Relaxed structures: Cu2ZnGeSTe3

In Cu2ZnGeSTe3, one Zn atom in 4 was replaced by Au or Hg. All runs used one cell of 32 atoms, in which the atoms and the lattice relaxed.

Cu2ZnGeSTe3 (Cm), relaxed in HSE06:
{"group": "Cm", "cell": {"a": 8.237, "b": 8.348, "c": 7.11, "beta": 124.72}, "sites": [["Cu", "4b", 0.4998, 0.2771, 0.0005], ["Ge", "2a", 0.0031, 0, 0.4678], ["S", "2a", 0.1109, 0, 0.2318], ["Te", "2a", 0.1159, 0.5, 0.2047], ["Te", "4b", 0.1201, 0.2474, 0.7366], ["Zn", "2a", 0.4664, 0, 0.4608]]}

Au substituting for Zn in Cu2ZnGeSTe3 (Cm), 1 in 4, relaxed in r2SCAN:
32
Lattice="0 8.3117 0 -8.1721 -4.1558 5.8174 8.2967 4.1558 5.8177" pbc="T T T"
S -0.081 0 1.223
Te 0.103 4.156 1.214
Au 1.977 8.312 2.613
Ge -1.846 0 2.68
Zn -2.145 4.156 2.7
Ge 2.26 4.156 2.777
Te -1.981 2.063 4.306
Te 2.131 2.078 4.342
Te -1.981 6.249 4.306
Te 2.131 6.233 4.342
Cu -4.04 -1.834 5.811
Cu -4.04 1.834 5.811
Cu 0.084 2.303 5.823
Cu 0.084 6.009 5.823
Cu 8.266 6.04 5.806
Cu 4.175 6.45 5.842
Cu 4.175 10.173 5.842
Cu 8.266 10.583 5.806
Te -3.915 4.156 6.94
Te 4.249 4.156 7.021
Te 0.155 8.312 7.016
S 0.077 4.156 7.137
S 4.181 8.312 7.147
S -4.062 0 7.153
Zn -2.098 0 8.508
Ge -1.813 4.156 8.495
Zn 2.022 4.156 8.505
Ge 2.314 8.312 8.551
Te -1.957 2.098 10.114
Te 2.176 2.08 10.146
Te -1.957 6.214 10.114
Te 2.176 6.232 10.146

Au substituting for Zn in Cu2ZnGeSTe3 (Cm), 1 in 4, relaxed in PBEsol:
32
Lattice="0 8.2497 0 -8.1211 -4.1248 5.7599 8.2473 4.1248 5.7637" pbc="T T T"
S -0.046 0 1.191
Te 0.094 4.125 1.188
Au 1.955 8.25 2.579
Ge -1.821 0 2.658
Zn -2.133 4.125 2.669
Ge 2.252 4.125 2.752
Te 2.117 2.044 4.318
Te -1.971 2.063 4.285
Te -1.971 6.187 4.285
Te 2.117 6.206 4.318
Cu 8.212 5.996 5.75
Cu 8.212 10.504 5.75
Cu -4.02 -1.817 5.754
Cu -4.02 1.817 5.754
Cu 0.078 2.285 5.773
Cu 0.078 5.965 5.773
Cu 4.15 6.404 5.794
Cu 4.15 10.095 5.794
Te -3.907 4.125 6.856
Te 4.222 4.125 6.942
Te 0.148 8.25 6.935
S 0.096 4.125 7.047
S -4.018 0 7.063
S 4.178 8.25 7.061
Zn -2.084 0 8.419
Ge -1.797 4.125 8.411
Zn 2.012 4.125 8.415
Ge 2.307 8.25 8.472
Te -1.95 2.069 10.032
Te -1.95 6.181 10.032
Te 2.16 2.081 10.066
Te 2.16 6.169 10.066

Au substituting for Zn in Cu2ZnGeSTe3 (Cm), 1 in 4, relaxed in HSE06:
32
Lattice="0 8.3497 0 -8.1668 -4.1748 5.8495 8.3002 4.1748 5.8623" pbc="T T T"
Te 0.127 4.175 1.221
S -0.088 0 1.286
Au 2.034 8.35 2.644
Ge -1.856 0 2.698
Zn -2.132 4.175 2.718
Ge 2.246 4.175 2.79
Te -1.979 2.051 4.306
Te 2.132 2.106 4.348
Te 2.132 6.243 4.348
Te -1.979 6.299 4.306
Cu -4.041 -1.831 5.844
Cu -4.041 1.831 5.844
Cu 0.082 2.319 5.862
Cu 0.082 6.031 5.862
Cu 8.269 6.055 5.861
Cu 4.174 6.485 5.883
Cu 4.174 10.215 5.883
Cu 8.269 10.644 5.861
Te -3.881 4.175 6.977
Te 4.276 4.175 7.067
Te 0.184 8.35 7.065
S -4.082 0 7.234
S 0.055 4.175 7.219
S 4.158 8.35 7.234
Zn -2.08 0 8.568
Ge -1.819 4.175 8.557
Zn 2.037 4.175 8.562
Ge 2.306 8.35 8.61
Te -1.946 2.125 10.158
Te 2.181 2.069 10.187
Te -1.946 6.224 10.158
Te 2.181 6.281 10.187

Hg substituting for Zn in Cu2ZnGeSTe3 (Cm), 1 in 4, relaxed in r2SCAN:
32
Lattice="0 8.3579 0 -8.2279 -4.1789 5.8111 8.3557 4.1789 5.8149" pbc="T T T"
S -0.131 0 1.19
Te 0.101 4.179 1.195
Ge -1.875 0 2.688
Zn -2.164 4.179 2.685
Ge 2.28 4.179 2.732
Hg 2.043 8.358 2.661
Te -1.998 2.073 4.292
Te -1.998 6.284 4.292
Te 2.139 2.18 4.4
Te 2.139 6.178 4.4
Cu -4.075 -1.83 5.78
Cu -4.075 1.83 5.78
Cu 0.036 2.315 5.843
Cu 0.036 6.043 5.843
Cu 4.225 6.481 5.854
Cu 4.225 10.234 5.854
Te -3.853 4.179 6.872
Te 4.294 4.179 7.034
Te 0.168 8.358 7.007
S -4.081 0 7.126
S 4.215 8.358 7.139
S 0.075 4.179 7.152
Zn -2.105 0 8.486
Ge -1.801 4.179 8.514
Zn 2.044 4.179 8.514
Ge 2.34 8.358 8.54
Te -1.977 2.103 10.1
Te 2.188 2.085 10.136
Te -1.977 6.255 10.1
Te 2.188 6.273 10.136
Cu 0.087 1.907 11.594
Cu 0.087 6.451 11.594

Hg substituting for Zn in Cu2ZnGeSTe3 (Cm), 1 in 4, relaxed in PBEsol:
32
Lattice="0 8.3015 0 -8.177 -4.1507 5.7488 8.3052 4.1507 5.7542" pbc="T T T"
S -0.098 0 1.154
Te 0.094 4.151 1.169
Hg 2.028 8.301 2.623
Ge -1.848 0 2.665
Zn -2.151 4.151 2.651
Ge 2.273 4.151 2.707
Te -1.991 2.074 4.267
Te -1.991 6.227 4.267
Te 2.12 2.15 4.374
Te 2.12 6.152 4.374
Cu -4.058 -1.815 5.72
Cu -4.058 1.815 5.72
Cu 8.261 6.045 5.723
Cu 8.261 10.558 5.723
Cu 0.028 2.3 5.788
Cu 0.028 6.001 5.788
Cu 4.196 6.438 5.797
Cu 4.196 10.164 5.797
Te -3.839 4.151 6.775
Te 4.268 4.151 6.947
Te 0.16 8.301 6.919
S -4.036 0 7.03
S 4.212 8.301 7.042
S 0.092 4.151 7.056
Zn -2.091 0 8.39
Ge -1.787 4.151 8.424
Zn 2.033 4.151 8.413
Ge 2.335 8.301 8.452
Te -1.97 2.075 10.01
Te 2.171 2.087 10.042
Te -1.97 6.226 10.01
Te 2.171 6.215 10.042

Hg substituting for Zn in Cu2ZnGeSTe3 (Cm), 1 in 4, relaxed in HSE06:
32
Lattice="0 8.4029 0 -8.2254 -4.2015 5.8328 8.3656 4.2015 5.8543" pbc="T T T"
Te 0.13 4.201 1.205
S -0.132 0 1.256
Ge -1.89 0 2.703
Zn -2.156 4.201 2.704
Ge 2.267 4.201 2.747
Hg 2.077 8.403 2.692
Te -1.999 2.062 4.289
Te -1.999 6.341 4.289
Te 2.144 2.205 4.387
Te 2.144 6.198 4.387
Cu -4.077 -1.835 5.811
Cu -4.077 1.835 5.811
Cu 8.329 6.106 5.832
Cu 8.329 10.7 5.832
Cu 0.038 2.331 5.869
Cu 0.038 6.072 5.869
Cu 4.23 6.522 5.885
Cu 4.23 10.284 5.885
Te -3.827 4.201 6.915
Te 0.201 8.403 7.045
Te 4.327 4.201 7.068
S -4.107 0 7.202
S 0.06 4.201 7.218
S 4.191 8.403 7.217
Zn -2.087 0 8.537
Ge -1.8 4.201 8.56
Zn 2.065 4.201 8.559
Ge 2.335 8.403 8.589
Te -1.959 2.136 10.13
Te -1.959 6.267 10.13
Te 2.202 2.074 10.162
Te 2.202 6.329 10.162
